Relaxed structures: Ta2CoAl3

In Ta2CoAl3, every Co atom was replaced by Ru or Ir. Each began in the structure of Ta2CoAl3, and the atoms and the lattice relaxed within its symmetry.

Ta2CoAl3 (P63/mmc), relaxed in r2SCAN (VASP):
{"group": "P6_3/mmc", "cell": {"a": 5.072, "c": 7.815}, "sites": [["Al", "6h", 0.1668, 0.3336, 0.75], ["Co", "2a", 0, 0, 0], ["Ta", "4f", "1/3", "2/3", 0.0677]]}

Ta2CoAl3 (P63/mmc), relaxed in mBEEF (VASP):
{"group": "P6_3/mmc", "cell": {"a": 5.065, "c": 7.678}, "sites": [["Al", "6h", 0.167, 0.334, 0.75], ["Co", "2a", 0, 0, 0], ["Ta", "4f", "1/3", "2/3", 0.0697]]}

Ta2RuAl3 (P63/mmc), relaxed in PBEsol (VASP):
{"group": "P6_3/mmc", "cell": {"a": 5.109, "c": 8.024}, "sites": [["Al", "6h", 0.1688, 0.3376, 0.75], ["Ru", "2a", 0, 0, 0], ["Ta", "4f", "1/3", "2/3", 0.0692]]}

Ta2RuAl3 (P63/mmc), relaxed in mBEEF (VASP):
{"group": "P6_3/mmc", "cell": {"a": 5.108, "c": 7.948}, "sites": [["Al", "6h", 0.1693, 0.3385, 0.75], ["Ru", "2a", 0, 0, 0], ["Ta", "4f", "1/3", "2/3", 0.0712]]}

Ta2IrAl3 (P63/mmc), relaxed in PBEsol (VASP):
{"group": "P6_3/mmc", "cell": {"a": 5.118, "c": 8.005}, "sites": [["Al", "6h", 0.1699, 0.3398, 0.75], ["Ir", "2a", 0, 0, 0], ["Ta", "4f", "1/3", "2/3", 0.0717]]}

Ta2IrAl3 (P63/mmc), relaxed in mBEEF (VASP):
{"group": "P6_3/mmc", "cell": {"a": 5.105, "c": 7.942}, "sites": [["Al", "6h", 0.17, 0.3401, 0.75], ["Ir", "2a", 0, 0, 0], ["Ta", "4f", "1/3", "2/3", 0.0732]]}
